Relaxed structures: CeTi2Ga2Sb

In CeTi2Ga2Sb at 2 GPa, every Ce atom was replaced by Y, La or Sm. Each began in the structure of CeTi2Ga2Sb, and the atoms and the lattice relaxed at 2 GPa within its symmetry.

YTi2Ga2Sb (P4mm), at 2 GPa, relaxed in PBE (VASP):
{"group": "P4mm", "cell": {"a": 4.085, "c": 7.342}, "sites": [["Ga", "1a", 0, 0, 0.7717], ["Ga", "1b", 0.5, 0.5, 0.2525], ["Sb", "1a", 0, 0, 0.3242], ["Ti", "2c", 0, 0.5, 0.0019], ["Y", "1b", 0.5, 0.5, 0.6479]]}

LaTi2Ga2Sb (P4mm), at 2 GPa, relaxed in PBE (VASP):
{"group": "P4mm", "cell": {"a": 4.096, "c": 7.803}, "sites": [["Ga", "1a", 0, 0, 0.7946], ["Ga", "1b", 0.5, 0.5, 0.2426], ["La", "1b", 0.5, 0.5, 0.6386], ["Sb", "1a", 0, 0, 0.3053], ["Ti", "2c", 0, 0.5, 0.0095]]}
